Relaxed structures: In3Al3As4Sb2

In In3Al3As4Sb2, every Sb atom was replaced by P or Bi. Each began in the structure of In3Al3As4Sb2, and the atoms and the lattice relaxed within its symmetry.

In3Al3As4Sb2 (Cm), relaxed in PBEsol (GPAW):
{"group": "Cm", "cell": {"a": 15.795, "b": 4.246, "c": 10.174, "beta": 105.8}, "sites": [["Al", "2a", 0.2188, 0, 0.4469], ["Al", "2a", 0.2754, 0, 0.0516], ["Al", "2a", 0.4491, 0.5, 0.3783], ["As", "2a", 0.0734, 0, 0.2726], ["As", "2a", 0.1887, 0.5, 0.9934], ["As", "2a", 0.2341, 0.5, 0.5818], ["As", "2a", 0.3962, 0, 0.9386], ["In", "2a", 0.0572, 0.5, 0.1122], ["In", "2a", 0.121, 0.5, 0.7282], ["In", "2a", 0.3811, 0.5, 0.7807], ["Sb", "2a", 0.011, 0, 0.6458], ["Sb", "2a", 0.3459, 0, 0.3178]]}

In3Al3As4P2 (Cm), relaxed in r2SCAN (VASP):
{"group": "Cm", "cell": {"a": 15.263, "b": 4.103, "c": 9.807, "beta": 105.88}, "sites": [["Al", "2a", 0.2262, 0, 0.4348], ["Al", "2a", 0.2806, 0, 0.0678], ["Al", "2a", 0.4386, 0.5, 0.3908], ["As", "2a", 0.0689, 0, 0.2842], ["As", "2a", 0.1891, 0.5, 0.9919], ["As", "2a", 0.2365, 0.5, 0.5754], ["As", "2a", 0.3972, 0, 0.9387], ["In", "2a", 0.0576, 0.5, 0.1179], ["In", "2a", 0.1105, 0.5, 0.7122], ["In", "2a", 0.3891, 0.5, 0.7745], ["P", "2a", 0.0092, 0, 0.6394], ["P", "2a", 0.3483, 0, 0.3205]]}

In3Al3As4P2 (Cm), relaxed in PBEsol (GPAW):
{"group": "Cm", "cell": {"a": 15.225, "b": 4.098, "c": 9.775, "beta": 105.87}, "sites": [["Al", "2a", 0.2264, 0, 0.4348], ["Al", "2a", 0.2802, 0, 0.0676], ["Al", "2a", 0.4382, 0.5, 0.3911], ["As", "2a", 0.0687, 0, 0.2836], ["As", "2a", 0.1884, 0.5, 0.9908], ["As", "2a", 0.2368, 0.5, 0.5764], ["As", "2a", 0.3976, 0, 0.9383], ["In", "2a", 0.0577, 0.5, 0.1177], ["In", "2a", 0.1104, 0.5, 0.7118], ["In", "2a", 0.3895, 0.5, 0.7748], ["P", "2a", 0.0097, 0, 0.6404], ["P", "2a", 0.3486, 0, 0.3207]]}

In3Al3As4Bi2 (Cm), relaxed in PBEsol (GPAW):
{"group": "Cm", "cell": {"a": 15.958, "b": 4.284, "c": 10.296, "beta": 105.84}, "sites": [["Al", "2a", 0.2167, 0, 0.4506], ["Al", "2a", 0.2746, 0, 0.0487], ["Al", "2a", 0.4519, 0.5, 0.3732], ["As", "2a", 0.0752, 0, 0.2699], ["As", "2a", 0.1893, 0.5, 0.994], ["As", "2a", 0.2333, 0.5, 0.5835], ["As", "2a", 0.396, 0, 0.9394], ["Bi", "2a", 0.0101, 0, 0.6451], ["Bi", "2a", 0.345, 0, 0.318], ["In", "2a", 0.0578, 0.5, 0.1107], ["In", "2a", 0.1232, 0.5, 0.7321], ["In", "2a", 0.3789, 0.5, 0.7828]]}

In3Al3As4Bi2 (Cm), held on the lattice of In3Al3As4Sb2, relaxed in r2SCAN (VASP):
{"group": "Cm", "cell": {"a": 15.862, "b": 4.259, "c": 10.225, "beta": 105.82}, "sites": [["Al", "2a", 0.2169, 0, 0.4496], ["Al", "2a", 0.2745, 0, 0.0491], ["Al", "2a", 0.452, 0.5, 0.3735], ["As", "2a", 0.0752, 0, 0.2711], ["As", "2a", 0.1898, 0.5, 0.9949], ["As", "2a", 0.2332, 0.5, 0.5813], ["As", "2a", 0.3953, 0, 0.9399], ["Bi", "2a", 0.0099, 0, 0.645], ["Bi", "2a", 0.3454, 0, 0.3179], ["In", "2a", 0.0575, 0.5, 0.1109], ["In", "2a", 0.1238, 0.5, 0.7321], ["In", "2a", 0.3784, 0.5, 0.7827]]}

In3Al3As4Bi2 (Cm), held on the lattice of In3Al3As4Sb2, relaxed in PBEsol (GPAW):
{"group": "Cm", "cell": {"a": 15.795, "b": 4.246, "c": 10.174, "beta": 105.8}, "sites": [["Al", "2a", 0.2165, 0, 0.4507], ["Al", "2a", 0.2745, 0, 0.0494], ["Al", "2a", 0.4521, 0.5, 0.3723], ["As", "2a", 0.0755, 0, 0.269], ["As", "2a", 0.1897, 0.5, 0.995], ["As", "2a", 0.2331, 0.5, 0.5828], ["As", "2a", 0.3959, 0, 0.9396], ["Bi", "2a", 0.0099, 0, 0.6448], ["Bi", "2a", 0.3451, 0, 0.3191], ["In", "2a", 0.0576, 0.5, 0.1099], ["In", "2a", 0.1234, 0.5, 0.7327], ["In", "2a", 0.3787, 0.5, 0.7828]]}
